Tetragonal RhCoP from first principles

The starting structure is a calculated one from the Alexandria database (agm002178320).

Structure relaxed by r2SCAN in our DFT code. Also run on that structure: PBEsol+SOC (VASP). Relaxed separately: the hybrid HSE06 (our DFT code) and PBEsol (our DFT code).

Computing times, on virtual CPUs of a shared AMD EPYC server
Method | k-points | One run
r2SCAN (our DFT code) | 11×11×7 | 30 s on 1 CPU
r2SCAN (GPAW) | 11×11×7 | not given
PBEsol (our DFT code) | 11×11×7 | 25 s on 1 CPU
PBEsol+SOC (VASP) | 11×11×7 | not given
r2SCAN+rVV10 (our DFT code) | 11×11×7 | 28 s on 1 CPU
HSE06 (our DFT code) | 9×9×6 | 51 s on 4 CPUs
PBEsol+DMFT (w2dynamics) | 14×14×8 | not given
One run is the wall time to compute the 6-atom cell from scratch, at fixed geometry with those k-points, plus any analysis of its bands, orbitals and charges, which differs between methods. DMFT's k-points and times are for primitive cells, which can have fewer atoms, and one run covers its bands and all the iterations of its loop.

The properties listed below are for a state with no moment on Co. The formation energy's elemental references include orthorhombic P. HSE06 tends to make a metal's bands too wide and its moments too large, so a GGA is often nearer to measurement. The density of states is a broadened average over interpolated bands, and can be 20% or more from the value at the Fermi level itself.

The crystal is tetragonal, P4/nmm (No. 129, origin choice 1), with a = 3.514 Å, c = 5.709 Å. Its sites are P 2c (0, 1/2, 0.236); Co 2a (0, 0, 0); Rh 2c (1/2, 0, 0.372).

Property | Method and value
Formation energy (eV/atom) | r2SCAN gives −0.610, HSE06 gives −0.582, PBEsol gives −0.727
Volume per atom (Å³) | r2SCAN gives 11.75, HSE06 gives 11.49, PBEsol gives 11.60
Bulk modulus (GPa) | PBEsol gives 261
Density of states at E_F (states/eV per atom) | r2SCAN gives 0.74, HSE06 gives 0.48, PBEsol gives 0.78, PBEsol+SOC gives 0.80
Shear modulus (GPa) | PBEsol gives 94
Debye temperature from elasticity (K) | PBEsol gives 471
Highest phonon at Γ (cm⁻¹) | HSE06 gives 494, PBEsol gives 490

It has no band gap in r2SCAN, and the states at the Fermi level are mainly Co d and Rh d. It has none in HSE06 either. Dynamical mean-field theory (PBEsol+DMFT in w2dynamics; U = 7.3 eV and J = 0.88 eV on Co d; U = 4.5 eV and J = 0.67 eV on Rh d; a static U of 2 eV on P p) describes the paramagnet at 600 K. Such results depend on U and J, and some true Mott insulators stay metals. The paramagnet is a Fermi liquid. It has a mass enhancement of 1.3 and no large unscreened d moment.

At 0 K, PBEsol finds no imaginary vibration at the zone centre.